Crystal record: Y7AlN8 (Cm)

Y7AlN8 was derived from In7AlN8 (Cm; itself made from InN by substitution) by replacing In by Y.

Structure relaxed by r2SCAN in our DFT code. Also run on that structure: the hybrid HSE06 (our DFT code). Relaxed separately: PBEsol (our DFT code).

Computing times, on virtual CPUs of a shared Intel Xeon (Granite Rapids) server
Method | k-points | One run
r2SCAN (our DFT code) | 5×5×5 | 2.7 min on 2 CPUs
r2SCAN (VASP) | 5×5×5 | not given
PBEsol (our DFT code) | 5×5×5 | 4.3 min on 1 CPU
r2SCAN (our DFT code, second run) | 5×5×5 | 93 s on 2 CPUs
HSE06 (our DFT code) | 3×3×3 | 6.9 min on 2 CPUs
One run is the wall time to compute the 16-atom cell from scratch, at fixed geometry with those k-points, plus any analysis of its bands, orbitals and charges, which differs between methods.

The cell's proportions changed by 28% as it relaxed.

Band gap (eV): r2SCAN gives 1.54, HSE06 gives 2.15, PBEsol gives 1.10
Formation energy (eV/atom): r2SCAN gives −1.737, PBEsol gives −1.596
Volume per atom (Å³): r2SCAN gives 16.35, PBEsol gives 16.02
Harmonic-mean electron mass (m_e): r2SCAN gives 0.521, PBEsol gives 0.505
Harmonic-mean hole mass (m_e): r2SCAN gives 0.49, PBEsol gives 0.45

In r2SCAN the gap is indirect; the valence edge is mainly N p; the conduction edge is mainly Y d.

At 0 K, the machine-learned potential MACE-MPA-0+D3(BJ) finds no imaginary vibration in a supercell of 64 atoms.

The crystal is monoclinic (Cm). Its primitive cell in POSCAR format:
Y7AlN8
1.0
-4.9501 3.9159 0.006
-4.9501 -3.9159 0.006
4.9457 0 6.7426
N Al Y
8 1 7
Direct
0.9061 0.3427 0.6848
0.479 0.479 0.8323
0.3427 0.9061 0.6848
0.9551 0.9551 0.8304
0.3424 0.3424 0.1294
0.9466 0.4512 0.3341
0.8726 0.8726 0.1688
0.4512 0.9466 0.3341
0.1591 0.1591 0.8272
0.1208 0.6048 0.6743
0.7032 0.7032 0.8373
0.6048 0.1208 0.6743
0.5929 0.5929 0.1526
0.1855 0.7013 0.3355
0.1168 0.1168 0.1647
0.7013 0.1855 0.3355

Y has 5 N at 2.20 to 2.69 Å; Al has 4 N at 1.99 to 2.06 Å.